Relaxed structures: MnSe2

In MnSe2, every Se atom was replaced by S or Te. Each began in the structure of MnSe2, and the atoms and the lattice relaxed within its symmetry.

MnTe2 (Pa-3), spin-polarized, relaxed in PBEsol (Quantum ESPRESSO) (doubtful):
{"group": "Pa-3", "cell": {"a": 6.53}, "sites": [["Mn", "4a", 0, 0, 0], ["Te", "8c", 0.1371, 0.6371, 0.8629]]}

MnS2 (Pa-3), held on the lattice of MnSe2, spin-polarized, relaxed in PBEsol (Quantum ESPRESSO):
{"group": "Pa-3", "cell": {"a": 5.792}, "sites": [["Mn", "4a", 0, 0, 0], ["S", "8c", 0.132, 0.632, 0.868]]}
